Crystal record: BaRuBi2 (I4/mmm)

BaRuBi2 was modelled from BaMnBi2 (I4/mmm) by replacing Mn by Ru.

The geometry is from PBE (VASP, 500 eV cutoff) under symmetry constraints. Values from the machine-learned potential SevenNet-l3i5 follow a separate relaxation.

Computing times, on virtual CPUs of a shared server
Method | k-points | One run
PBE (VASP) | 7×7×7 | 1.8 min on 12 CPUs
r2SCAN (VASP) | 7×7×7 | 4.5 min on 6 CPUs
SevenNet-l3i5 | n/a | under 1 s on 1 CPU
One run is the wall time to compute the 8-atom cell from scratch, at fixed geometry with those k-points, plus any analysis of its bands, orbitals and charges, which differs between methods.

The density of states is a broadened average over interpolated bands, and can be 20% or more from the value at the Fermi level itself. The orbitals' densities at the program's own Fermi level add up to more than the PBE density of states. Two such values in three are over 10% too low, and some by half.

The crystal is tetragonal (I4/mmm). Its primitive cell in POSCAR format:
BaRuBi2
1.0
-3.2765 0 -3.2765
3.2765 0 -3.2765
-3.2765 -11.707 0
Ru Ba Bi
2 2 4
Direct
0.75 0.75 0.5
0.25 0.25 0.5
0.8748 0.1252 0.2504
0.1252 0.8748 0.7496
0 0.5 0
0.5 0 0
0.6897 0.3103 0.6207
0.3103 0.6897 0.3793

At 0 K, SevenNet-l3i5 finds a vibration that is very soft or unstable.

Method | Formation energy (eV/atom) | Volume per atom (Å³) | Bulk modulus (GPa) | Density of states at E_F (states/eV per atom)
PBE | −0.283 | 31.42 | n/a | 0.44
SevenNet-l3i5 | −0.349 | 32.47 | 45 | n/a

It has no band gap in PBE, and the states at the Fermi level are mainly Ru d and Bi p.